Relaxed structures: Ga2AlBN4

In Ga2AlBN4, every N atom was replaced by P or As. Each began in the structure of Ga2AlBN4, and the atoms and the lattice relaxed within its symmetry.

Ga2AlBP4 (Pm), relaxed in PBEsol (VASP):
{"group": "Pm", "cell": {"a": 6.101, "b": 3.653, "c": 6.397, "beta": 90.15}, "sites": [["Al", "1a", 0.9999, 0, 0.6793], ["B", "1b", 0.4991, 0.5, 0.8381], ["Ga", "1a", 0.4969, 0, 0.333], ["Ga", "1b", 0.9966, 0.5, 0.1524], ["P", "1a", 0.1142, 0, 0.3363], ["P", "1a", 0.6081, 0, 0.698], ["P", "1b", 0.1717, 0.5, 0.8323], ["P", "1b", 0.6135, 0.5, 0.1307]]}

Ga2AlBAs4 (Pm), relaxed in PBEsol (VASP):
{"group": "Pm", "cell": {"a": 6.361, "b": 3.819, "c": 6.674, "beta": 90.12}, "sites": [["Al", "1a", 0.0002, 0, 0.6792], ["As", "1a", 0.1139, 0, 0.3367], ["As", "1a", 0.6094, 0, 0.6962], ["As", "1b", 0.1687, 0.5, 0.8314], ["As", "1b", 0.6144, 0.5, 0.133], ["B", "1b", 0.4992, 0.5, 0.8375], ["Ga", "1a", 0.4966, 0, 0.3329], ["Ga", "1b", 0.9977, 0.5, 0.1531]]}
